Relaxed structures: Ga4SeS3

In Ga4SeS3, one Ga atom in 32 (site 3 of 4) was replaced by Al or Si. All runs used one cell of 64 atoms, in which the atoms and the lattice relaxed.

Ga4SeS3 (P-6m2), relaxed in r2SCAN+D3(BJ)-ATM:
{"group": "P-6m2", "cell": {"a": 3.628, "c": 31.545}, "sites": [["Ga", "2g", 0, 0, 0.0387], ["Ga", "2g", 0, 0, 0.4613], ["Ga", "2h", "1/3", "2/3", 0.2076], ["Ga", "2h", "1/3", "2/3", 0.2847], ["S", "2g", 0, 0, 0.1744], ["S", "2h", "1/3", "2/3", 0.0718], ["S", "2h", "1/3", "2/3", 0.4282], ["Se", "2g", 0, 0, 0.3231]]}

Al substituting for Ga (site 3 of 4) in Ga4SeS3 (P-6m2), 1 in 32, relaxed in r2SCAN+D3(BJ):
{"group": "P3m1", "cell": {"a": 7.248, "c": 31.379}, "sites": [["Al", "1a", 0, 0, 0.2034], ["Ga", "1a", 0, 0, 0.2826], ["Ga", "1a", 0, 0, 0.7151], ["Ga", "1a", 0, 0, 0.7926], ["Ga", "1b", "1/3", "2/3", 0.0387], ["Ga", "1b", "1/3", "2/3", 0.4613], ["Ga", "1b", "1/3", "2/3", 0.5389], ["Ga", "1b", "1/3", "2/3", 0.961], ["Ga", "3d", 0.0014, 0.5007, 0.2083], ["Ga", "3d", 0.3334, 0.1667, 0.9611], ["Ga", "3d", 0.3334, 0.1667, 0.4613], ["Ga", "3d", 0.3334, 0.1667, 0.5389], ["Ga", "3d", 0.3336, 0.1668, 0.0387], ["Ga", "3d", 0.5, 0, 0.7926], ["Ga", "3d", 0.5, 0, 0.7151], ["Ga", "3d", 0.5009, 0.0019, 0.2858], ["S", "1a", 0, 0, 0.072], ["S", "1a", 0, 0, 0.428], ["S", "1a", 0, 0, 0.5723], ["S", "1a", 0, 0, 0.9278], ["S", "1b", "1/3", "2/3", 0.1744], ["S", "1b", "1/3", "2/3", 0.8259], ["S", "3d", 0, 0.5, 0.4279], ["S", "3d", 0.0001, 0.5001, 0.0721], ["S", "3d", 0.3333, 0.1667, 0.8259], ["S", "3d", 0.3351, 0.1676, 0.174], ["S", "3d", 0.5, 0, 0.5723], ["S", "3d", 0.5, 0, 0.9277], ["Se", "1b", "1/3", "2/3", 0.3237], ["Se", "1b", "1/3", "2/3", 0.6765], ["Se", "3d", 0.3302, 0.1651, 0.3237], ["Se", "3d", "1/3", "1/6", 0.6765]]}

Al substituting for Ga (site 3 of 4) in Ga4SeS3 (P-6m2), 1 in 32, relaxed in rVV10:
{"group": "P3m1", "cell": {"a": 7.401, "c": 31.364}, "sites": [["Al", "1a", 0, 0, 0.2018], ["Ga", "1a", 0, 0, 0.2821], ["Ga", "1a", 0, 0, 0.7145], ["Ga", "1a", 0, 0, 0.7935], ["Ga", "1b", "1/3", "2/3", 0.0395], ["Ga", "1b", "1/3", "2/3", 0.4605], ["Ga", "1b", "1/3", "2/3", 0.5396], ["Ga", "1b", "1/3", "2/3", 0.9604], ["Ga", "3d", 0.0022, 0.5011, 0.2076], ["Ga", "3d", 0.3334, 0.1667, 0.4605], ["Ga", "3d", 0.3334, 0.1667, 0.5396], ["Ga", "3d", 0.3334, 0.1667, 0.9604], ["Ga", "3d", 0.3337, 0.1668, 0.0395], ["Ga", "3d", 0.5, 0, 0.7935], ["Ga", "3d", 0.5, 0, 0.7145], ["Ga", "3d", 0.501, 0.002, 0.2866], ["S", "1a", 0, 0, 0.0733], ["S", "1a", 0, 0, 0.4266], ["S", "1a", 0, 0, 0.5735], ["S", "1a", 0, 0, 0.9266], ["S", "1b", "1/3", "2/3", 0.1728], ["S", "1b", "1/3", "2/3", 0.8274], ["S", "3d", 0, 0.5, 0.4265], ["S", "3d", 0.0001, 0.5001, 0.0735], ["S", "3d", 0.3333, 0.1667, 0.8274], ["S", "3d", 0.3338, 0.1669, 0.1728], ["S", "3d", 0.5, 0, 0.5735], ["S", "3d", 0.5, 0, 0.9265], ["Se", "1b", "1/3", "2/3", 0.3254], ["Se", "1b", "1/3", "2/3", 0.675], ["Se", "3d", 0.3289, 0.1645, 0.325], ["Se", "3d", 0.3333, 0.1667, 0.675]]}

Al substituting for Ga (site 3 of 4) in Ga4SeS3 (P-6m2), 1 in 32, relaxed in r2SCAN+D3(BJ)-ATM:
{"group": "P3m1", "cell": {"a": 7.256, "c": 31.555}, "sites": [["Al", "1a", 0, 0, 0.2035], ["Ga", "1a", 0, 0, 0.2824], ["Ga", "1a", 0, 0, 0.7153], ["Ga", "1a", 0, 0, 0.7924], ["Ga", "1b", "1/3", "2/3", 0.0385], ["Ga", "1b", "1/3", "2/3", 0.4614], ["Ga", "1b", "1/3", "2/3", 0.5387], ["Ga", "1b", "1/3", "2/3", 0.9612], ["Ga", "3d", 0.0014, 0.5007, 0.2085], ["Ga", "3d", 0.3334, 0.1667, 0.9613], ["Ga", "3d", 0.3334, 0.1667, 0.4614], ["Ga", "3d", 0.3334, 0.1667, 0.5387], ["Ga", "3d", 0.3335, 0.1668, 0.0386], ["Ga", "3d", 0.5, 0, 0.7153], ["Ga", "3d", 0.5, 0, 0.7924], ["Ga", "3d", 0.5009, 0.0019, 0.2856], ["S", "1a", 0, 0, 0.0717], ["S", "1a", 0, 0, 0.4283], ["S", "1a", 0, 0, 0.5719], ["S", "1a", 0, 0, 0.9282], ["S", "1b", "1/3", "2/3", 0.1747], ["S", "1b", "1/3", "2/3", 0.8256], ["S", "3d", 0, 0.5, 0.4283], ["S", "3d", 0.0001, 0.5001, 0.0717], ["S", "3d", 0.3333, 0.1667, 0.8256], ["S", "3d", 0.3351, 0.1675, 0.1744], ["S", "3d", 0.5, 0, 0.5719], ["S", "3d", 0.5, 0, 0.9282], ["Se", "1b", "1/3", "2/3", 0.3232], ["Se", "1b", "1/3", "2/3", 0.6769], ["Se", "3d", 0.3302, 0.1651, 0.3233], ["Se", "3d", 0.3333, 0.1667, 0.6769]]}

Si substituting for Ga (site 3 of 4) in Ga4SeS3 (P-6m2), 1 in 32, relaxed in r2SCAN+D3(BJ):
{"group": "P3m1", "cell": {"a": 7.251, "c": 31.257}, "sites": [["Ga", "1a", 0, 0, 0.2821], ["Ga", "1a", 0, 0, 0.715], ["Ga", "1a", 0, 0, 0.7927], ["Ga", "1b", "1/3", "2/3", 0.0399], ["Ga", "1b", "1/3", "2/3", 0.4605], ["Ga", "1b", "1/3", "2/3", 0.5384], ["Ga", "1b", "1/3", "2/3", 0.9618], ["Ga", "3d", 0, 0.5, 0.7927], ["Ga", "3d", 0.0076, 0.5038, 0.2849], ["Ga", "3d", 0.0111, 0.5056, 0.2077], ["Ga", "3d", 0.3331, 0.1665, 0.5385], ["Ga", "3d", 0.3331, 0.1666, 0.4606], ["Ga", "3d", 0.3334, 0.1667, 0.0396], ["Ga", "3d", 0.3335, 0.1667, 0.9616], ["Ga", "3d", 0.5, 0, 0.715], ["S", "1a", 0, 0, 0.0731], ["S", "1a", 0, 0, 0.4271], ["S", "1a", 0, 0, 0.5721], ["S", "1a", 0, 0, 0.9283], ["S", "1b", "1/3", "2/3", 0.1713], ["S", "1b", "1/3", "2/3", 0.8262], ["S", "3d", 0, 0.5, 0.5719], ["S", "3d", 0.0003, 0.5001, 0.9283], ["S", "3d", 0.3199, 0.1599, 0.1759], ["S", "3d", 0.3333, 0.1667, 0.8262], ["S", "3d", 0.5002, 0.0004, 0.4271], ["S", "3d", 0.5003, 0.0006, 0.0733], ["Se", "1b", "1/3", "2/3", 0.3262], ["Se", "1b", "1/3", "2/3", 0.6762], ["Se", "3d", 0.3308, 0.1654, 0.3217], ["Se", "3d", 0.3333, 0.1667, 0.6762], ["Si", "1a", 0, 0, 0.2048]]}

Si substituting for Ga (site 3 of 4) in Ga4SeS3 (P-6m2), 1 in 32, relaxed in rVV10:
{"group": "P3m1", "cell": {"a": 7.417, "c": 31.25}, "sites": [["Ga", "1a", 0, 0, 0.2828], ["Ga", "1a", 0, 0, 0.7144], ["Ga", "1a", 0, 0, 0.7937], ["Ga", "1b", "1/3", "2/3", 0.0405], ["Ga", "1b", "1/3", "2/3", 0.4599], ["Ga", "1b", "1/3", "2/3", 0.5393], ["Ga", "1b", "1/3", "2/3", 0.9609], ["Ga", "3d", 0, 0.5, 0.7937], ["Ga", "3d", 0.0001, 0.5, 0.7144], ["Ga", "3d", 0.006, 0.503, 0.286], ["Ga", "3d", 0.012, 0.506, 0.2069], ["Ga", "3d", 0.3327, 0.1664, 0.4599], ["Ga", "3d", 0.333, 0.1665, 0.5394], ["Ga", "3d", 0.3334, 0.1667, 0.9606], ["Ga", "3d", 0.3336, 0.1668, 0.0401], ["S", "1a", 0, 0, 0.074], ["S", "1a", 0, 0, 0.4256], ["S", "1a", 0, 0, 0.5733], ["S", "1a", 0, 0, 0.9269], ["S", "1b", "1/3", "2/3", 0.1694], ["S", "1b", "1/3", "2/3", 0.8277], ["S", "3d", 0.0002, 0.5001, 0.5732], ["S", "3d", 0.0005, 0.5002, 0.927], ["S", "3d", 0.317, 0.1585, 0.1744], ["S", "3d", 0.3333, 0.1666, 0.8277], ["S", "3d", 0.5001, 0.0002, 0.4259], ["S", "3d", 0.5003, 0.0007, 0.0744], ["Se", "1b", "1/3", "2/3", 0.3277], ["Se", "1b", "1/3", "2/3", 0.6748], ["Se", "3d", 0.3295, 0.1647, 0.3236], ["Se", "3d", 0.3333, 0.1667, 0.6749], ["Si", "1a", 0, 0, 0.2036]]}

Si substituting for Ga (site 3 of 4) in Ga4SeS3 (P-6m2), 1 in 32, relaxed in r2SCAN+D3(BJ)-ATM:
{"group": "P3m1", "cell": {"a": 7.259, "c": 31.433}, "sites": [["Ga", "1a", 0, 0, 0.2819], ["Ga", "1a", 0, 0, 0.7153], ["Ga", "1a", 0, 0, 0.7927], ["Ga", "1b", "1/3", "2/3", 0.0398], ["Ga", "1b", "1/3", "2/3", 0.4606], ["Ga", "1b", "1/3", "2/3", 0.5381], ["Ga", "1b", "1/3", "2/3", 0.9621], ["Ga", "3d", 0, 0.5, 0.7927], ["Ga", "3d", 0.0077, 0.5039, 0.2847], ["Ga", "3d", 0.0112, 0.5056, 0.2078], ["Ga", "3d", 0.3331, 0.1665, 0.5382], ["Ga", "3d", 0.3332, 0.1666, 0.4607], ["Ga", "3d", 0.3334, 0.1667, 0.0395], ["Ga", "3d", 0.3335, 0.1667, 0.9619], ["Ga", "3d", 0.5, 0, 0.7153], ["S", "1a", 0, 0, 0.0728], ["S", "1a", 0, 0, 0.4273], ["S", "1a", 0, 0, 0.5716], ["S", "1a", 0, 0, 0.9288], ["S", "1b", "1/3", "2/3", 0.1716], ["S", "1b", "1/3", "2/3", 0.8259], ["S", "3d", 0, 0.5, 0.5714], ["S", "3d", 0.0003, 0.5001, 0.9288], ["S", "3d", 0.3197, 0.1599, 0.1762], ["S", "3d", 0.3333, "1/6", 0.8259], ["S", "3d", 0.5002, 0.0003, 0.4274], ["S", "3d", 0.5003, 0.0006, 0.073], ["Se", "1b", "1/3", "2/3", 0.3258], ["Se", "1b", "1/3", "2/3", 0.6768], ["Se", "3d", 0.3309, 0.1654, 0.3212], ["Se", "3d", 0.3333, 0.1667, 0.6767], ["Si", "1a", 0, 0, 0.205]]}
